Computed properties of Mg4PdPtH8 (Cmmm)

This crystal was built from Ca2PdH4 (I4/mmm) by replacing Ca by Mg, then replacing 50% of the Pd by Pt in an ordered pattern.

Method
The geometry is from r2SCAN (VASP, 520 eV cutoff) under symmetry constraints. Values from the machine-learned potential SevenNet-0 follow a separate relaxation.

Computing times, on virtual CPUs of a shared Intel Xeon server
Method | k-points | One run
r2SCAN (VASP) | 8×7×8 | not given
r2SCAN (GPAW) | 8×7×8 | 5.1 min on 8 CPUs
SCAN (VASP) | 8×7×8 | not given
TM (VASP) | 8×7×8 | not given
HSE06 (VASP) | 8×8×8 | not given
SevenNet-0 | n/a | under 1 s on 1 CPU
One run is the wall time to compute the 14-atom cell from scratch, at fixed geometry with those k-points, plus any analysis of its bands, orbitals and charges, which differs between methods. HSE06 (VASP) takes its exact exchange from every second k-point along each axis.

The density of states is a broadened average over interpolated bands, and can be 20% or more from the value at the Fermi level itself.

Structure
The crystal is orthorhombic (Cmmm). Its primitive cell in POSCAR format:
Mg4PdPtH8
1.0
3.1302 3.1302 0
3.134 -3.134 0
-1.5651 -1.5651 -6.395
H Mg Pt Pd
8 4 1 1
Direct
0.5 0.2494 0.5
0 0.7506 0.5
0 0.2494 0.5
0.5 0.7506 0.5
0.873 0 0.7461
0.3735 0.5 0.7469
0.6265 0.5 0.2531
0.127 0 0.2539
0.6543 0 0.3086
0.1547 0.5 0.3094
0.8453 0.5 0.6906
0.3457 0 0.6914
0 0 0
0.5 0.5 0

Stability
At 0 K, SevenNet-0 finds it unstable, with imaginary vibration at the zone centre (down to 498i cm⁻¹).

Properties
Formation energy (eV/atom): r2SCAN gives −0.287, SevenNet-0 gives −0.233
Volume per atom (Å³): r2SCAN gives 8.96, SevenNet-0 gives 9.07
Density of states within 0.4 eV of E_F (states/eV per atom): r2SCAN gives 0.09

It has no band gap in r2SCAN, and the states at the Fermi level are mainly Pd d and Pt d. It has none in HSE06 either.